Relaxed structures: CuSnF6

In CuSnF6, every Cu atom was replaced by Ca, Cr, Cd or Ba. Each began in the structure of CuSnF6, and the atoms and the lattice relaxed within its symmetry.

CaSnF6 (R-3), relaxed in PBEsol (GPAW):
{"group": "R-3", "cell": {"a": 5.757, "c": 14.659}, "sites": [["Ca", "3b", 0, 0, 0.5], ["F", "18f", 0.0224, 0.4352, 0.7445], ["Sn", "3a", 0, 0, 0]]}

CrSnF6 (R-3), spin-polarized, unstable to distortion according to a learned potential, relaxed in PBEsol (GPAW):
{"group": "R-3", "cell": {"a": 5.452, "c": 13.983}, "sites": [["Cr", "3b", 0, 0, 0.5], ["F", "18f", 0.0135, 0.4197, 0.247], ["Sn", "3a", 0, 0, 0]]}

CdSnF6 (R-3), relaxed in PBEsol (GPAW):
{"group": "R-3", "cell": {"a": 5.348, "c": 14.72}, "sites": [["Cd", "3b", 0, 0, 0.5], ["F", "18f", 0.0213, 0.7099, 0.0781], ["Sn", "3a", 0, 0, 0]]}

BaSnF6 (R-3), relaxed in PBEsol (GPAW):
{"group": "R-3", "cell": {"a": 6.168, "c": 15.851}, "sites": [["Ba", "3b", 0, 0, 0.5], ["F", "18f", 0.0476, 0.4394, 0.7389], ["Sn", "3a", 0, 0, 0]]}

CrSnF6 (R-3), held on the lattice of CuSnF6, spin-polarized, relaxed in PBEsol (GPAW):
{"group": "R-3", "cell": {"a": 5.174, "c": 13.875}, "sites": [["Cr", "3b", 0, 0, 0.5], ["F", "18f", 0.0184, 0.3744, 0.2465], ["Sn", "3a", 0, 0, 0]]}
